Relaxed structures: Pd3NiGe2Si2

A uniaxial stress strained Pd3NiGe2Si2 along [100]. Positive strain is tensile. Indices refer to the conventional cell of the ordered crystal (Pm). The atoms and the rest of the lattice relaxed, so that the only stress is the imposed one.

Pd3NiGe2Si2 (Pm), relaxed in PBE (VASP):
{"group": "Pm", "cell": {"a": 5.598, "b": 3.514, "c": 6.169, "beta": 90.01}, "sites": [["Ge", "1b", 0.3144, 0.5, 0.9289], ["Ge", "1b", 0.8283, 0.5, 0.5672], ["Ni", "1b", 0.9945, 0.5, 0.1968], ["Pd", "1a", 0.4959, 0, 0.6844], ["Pd", "1a", 0.9992, 0, 0.8192], ["Pd", "1b", 0.4927, 0.5, 0.3037], ["Si", "1a", 0.1734, 0, 0.4075], ["Si", "1a", 0.7017, 0, 0.0924]]}

Pd3NiGe2Si2 (Pm), -1.5% uniaxial strain along [100], relaxed in PBE (VASP):
{"group": "Pm", "cell": {"a": 5.513, "b": 3.541, "c": 6.187, "beta": 90.01}, "sites": [["Ge", "1b", 0.3159, 0.5, 0.0721], ["Ge", "1b", 0.829, 0.5, 0.4315], ["Ni", "1b", 0.9939, 0.5, 0.8033], ["Pd", "1a", 0.4957, 0, 0.3167], ["Pd", "1a", 0.9988, 0, 0.1808], ["Pd", "1b", 0.4919, 0.5, 0.6962], ["Si", "1a", 0.1727, 0, 0.5942], ["Si", "1a", 0.7022, 0, 0.9051]]}

Pd3NiGe2Si2 (Pm), -0.75% uniaxial strain along [100], relaxed in PBE (VASP):
{"group": "Pm", "cell": {"a": 5.555, "b": 3.527, "c": 6.178, "beta": 90.0}, "sites": [["Ge", "1b", 0.3151, 0.5, 0.9284], ["Ge", "1b", 0.8286, 0.5, 0.5678], ["Ni", "1b", 0.9942, 0.5, 0.1967], ["Pd", "1a", 0.4958, 0, 0.6838], ["Pd", "1a", 0.999, 0, 0.8192], ["Pd", "1b", 0.4923, 0.5, 0.3038], ["Si", "1a", 0.1731, 0, 0.4067], ["Si", "1a", 0.702, 0, 0.0936]]}

Pd3NiGe2Si2 (Pm), +0.75% uniaxial strain along [100], relaxed in PBE (VASP):
{"group": "Pm", "cell": {"a": 5.639, "b": 3.498, "c": 6.164, "beta": 90.02}, "sites": [["Ge", "1b", 0.3138, 0.5, 0.9296], ["Ge", "1b", 0.8279, 0.5, 0.5665], ["Ni", "1b", 0.9948, 0.5, 0.1968], ["Pd", "1a", 0.4959, 0, 0.6848], ["Pd", "1a", 0.9993, 0, 0.8193], ["Pd", "1b", 0.4931, 0.5, 0.3037], ["Si", "1a", 0.1737, 0, 0.4083], ["Si", "1a", 0.7015, 0, 0.0911]]}

Pd3NiGe2Si2 (Pm), +1.5% uniaxial strain along [100], relaxed in PBE (VASP):
{"group": "Pm", "cell": {"a": 5.681, "b": 3.475, "c": 6.168, "beta": 90.02}, "sites": [["Ge", "1b", 0.3132, 0.5, 0.9306], ["Ge", "1b", 0.8275, 0.5, 0.5654], ["Ni", "1b", 0.9951, 0.5, 0.1968], ["Pd", "1a", 0.4959, 0, 0.6854], ["Pd", "1a", 0.9994, 0, 0.8193], ["Pd", "1b", 0.4935, 0.5, 0.3036], ["Si", "1a", 0.1741, 0, 0.4095], ["Si", "1a", 0.7013, 0, 0.0893]]}

Pd3NiGe2Si2 (Pm), +1.5% uniaxial strain along [100], other dimensions held, relaxed in PBE (VASP):
{"group": "Pm", "cell": {"a": 5.681, "b": 3.514, "c": 6.169, "beta": 90.01}, "sites": [["Ge", "1b", 0.3126, 0.5, 0.9289], ["Ge", "1b", 0.8269, 0.5, 0.567], ["Ni", "1b", 0.9958, 0.5, 0.1976], ["Pd", "1a", 0.4951, 0, 0.6849], ["Pd", "1a", 0.9988, 0, 0.8192], ["Pd", "1b", 0.4941, 0.5, 0.3028], ["Si", "1a", 0.1746, 0, 0.4081], ["Si", "1a", 0.7023, 0, 0.0914]]}
